Monoclinic La2Pd4Pt2Si from first principles

This crystal was built from La2Pt6Ga (C2/m) by replacing 66.7% of the Pt by Pd in an ordered pattern, then replacing Ga by Si.

The geometry is from r2SCAN (VASP, 450 eV cutoff) under symmetry constraints. Values from PBEsol (VASP) and the machine-learned potential PET-OMat-S follow a separate relaxation.

Computing times, on virtual CPUs of a shared Intel Xeon server
Method | k-points | One run
r2SCAN (VASP) | 6×6×5 | not given
r2SCAN (GPAW) | 6×6×5 | 34 min on 8 CPUs
PBEsol (VASP) | 6×6×5 | not given
r2SCAN+rVV10 (VASP) | 6×6×5 | not given
PET-OMat-S | n/a | under 1 s on 1 CPU
One run is the wall time to compute the 9-atom cell from scratch, at fixed geometry with those k-points, plus any analysis of its bands, orbitals and charges, which differs between methods.

The density of states is a broadened average over interpolated bands, and can be 20% or more from the value at the Fermi level itself.

The crystal is monoclinic (C2/m). Its primitive cell in extended XYZ format, in Å:
9
Lattice="4.9224 -2.8855 0.0419 4.9224 2.8855 0.0419 -1.4541 0 5.9298" pbc="T T T"
Si 0 0 0
La 3.273 0 1.023
La 5.118 0 4.99
Pt 0.232 0 4.238
Pt 8.159 0 1.776
Pd 5.746 -1.434 1.921
Pd 2.645 1.434 4.092
Pd 2.645 -1.434 4.092
Pd 5.746 1.434 1.921

At 0 K, PET-OMat-S finds no imaginary vibration in a supercell of 72 atoms.

Method | Formation energy (eV/atom) | Volume per atom (Å³) | Bulk modulus (GPa) | Density of states at E_F (states/eV per atom)
r2SCAN | −0.958 | 18.76 | n/a | 0.39
PBEsol | −0.900 | 18.19 | n/a | 0.40
PET-OMat-S | −0.913 | 19.04 | 123 | n/a

It has no band gap in r2SCAN.